Computed properties of NbWCo4 (F-43m)

NbWCo4 was built from TiWCo4 (F-43m; itself made from NbCo2 by substitution) by replacing Ti by Nb.

PBEsol: plane-wave DFT (VASP), gave the structure
MACE-MPA-0: machine-learned potential, relaxed for itself
r2SCAN: meta-GGA DFT (VASP), at the PBEsol geometry
WC: all-electron DFT with the Wu-Cohen GGA (FLEUR), at the PBEsol geometry

Computing times, on virtual CPUs of a shared server
Method | k-points | One run
PBEsol (VASP) | 10×10×10 | not given
WC (FLEUR) | 10×10×10 | 16 min on 4 CPUs
r2SCAN (VASP) | 10×10×10 | not given
MACE-MPA-0 | n/a | under 1 s on 1 CPU
One run is the wall time to compute the 6-atom cell from scratch, at fixed geometry with those k-points, plus any analysis of its bands, orbitals and charges, which differs between methods.

The density of states is a broadened average over interpolated bands, and can be 20% or more from the value at the Fermi level itself. The spins were started parallel, and another order may lie lower.

The crystal is cubic (F-43m). Its primitive cell in POSCAR format:
NbWCo4
1.0
0 3.2927 3.2927
3.2927 0 3.2927
3.2927 3.2927 0
Nb Co W
1 4 1
Direct
0 0 0
0.3753 0.8741 0.3753
0.3753 0.3753 0.8741
0.8741 0.3753 0.3753
0.3753 0.3753 0.3753
0.75 0.75 0.75

Formation energy (eV/atom): PBEsol gives −0.101, MACE-MPA-0 gives −0.063
Spin moment per atom (μB): PBEsol gives 0.13, r2SCAN gives 1.12, WC gives 0.00
Volume per atom (Å³): PBEsol gives 11.90, MACE-MPA-0 gives 12.37
Bulk modulus (GPa): MACE-MPA-0 gives 239
Density of states at E_F (states/eV per atom): PBEsol gives 1.68, r2SCAN gives 1.03, WC gives 1.71

It has no band gap in PBEsol, and the states at the Fermi level are mainly Co d.

At 0 K, MACE-MPA-0 finds no imaginary vibration in a supercell of 48 atoms.